Orthorhombic IrRh2Co2Cu3 from first principles

This crystal was built from IrRh2Ni5 (I4/mmm) by replacing 40% of the Ni by Co in an ordered pattern, then replacing Ni by Cu.

How was it computed?
The geometry is from PBEsol (VASP, 500 eV cutoff) under symmetry constraints. Values from the machine-learned potential MACE-MPA-0 follow a separate relaxation.

Computing times, on virtual CPUs of a shared Intel Xeon server
Method | k-points | One run
PBEsol (VASP) | 10×10×10 | not given
MACE-MPA-0 | n/a | under 1 s on 1 CPU
PBEsol+DMFT (w2dynamics) | 8×8×8 | 11 min on 16 CPUs
One run is the wall time to compute the 8-atom cell from scratch, at fixed geometry with those k-points, plus any analysis of its bands, orbitals and charges, which differs between methods. DMFT's k-points and times are for primitive cells, which can have fewer atoms, and one run covers its bands and all the iterations of its loop.

The density of states is a broadened average over interpolated bands, and can be 20% or more from the value at the Fermi level itself. Bulk IrRh2Co2Cu3 was computed with parallel spins. At its relaxed geometry under PBEsol, one antiparallel start ends within 15 meV per magnetic atom, so the true order is left open.

Where are the atoms?
data_IrRh2Co2Cu3
_symmetry_space_group_name_H-M 'Fmmm'
_symmetry_Int_Tables_number 69
_cell_length_a 7.064
_cell_length_b 7.372
_cell_length_c 7.491
_cell_angle_alpha 90
_cell_angle_beta 90
_cell_angle_gamma 90
loop_
_atom_site_label
_atom_site_fract_x
_atom_site_fract_y
_atom_site_fract_z
Cu1 0 0 0
Co1 0.25 0 0.25
Cu2 0.25 0.25 0
Rh1 0 0.25 0.25
Ir1 0 0 0.5

What does the calculation predict?
Formation energy (eV/atom): PBEsol gives 0.158, MACE-MPA-0 gives 0.131
Spin moment per atom (μB): PBEsol gives 0.59
Volume per atom (Å³): PBEsol gives 12.19, MACE-MPA-0 gives 12.80
Bulk modulus (GPa): MACE-MPA-0 gives 194
Density of states at E_F (states/eV per atom): PBEsol gives 1.53

It has no band gap in PBEsol, and the states at the Fermi level are mainly Co d and Rh d. In Quantum ESPRESSO, PBEsol gives a spin moment per atom of 0.67 μB. Dynamical mean-field theory (PBEsol+DMFT in w2dynamics; U = 7.3 eV and J = 0.88 eV on Co d; U = 9.4 eV and J = 0.98 eV on Cu d; U = 4.5 eV and J = 0.67 eV on Rh d) describes the paramagnet at 600 K. Such results depend on U and J. The paramagnet is a metal whose quasiparticles are damped, so its mass enhancement is rough. It has a mass enhancement of 2.2 and unscreened d moments of up to 1.2 μB.

What is known of its stability?
At 0 K, MACE-MPA-0 finds no imaginary vibration in a supercell of 64 atoms. In PBEsol it is unstable against its elements.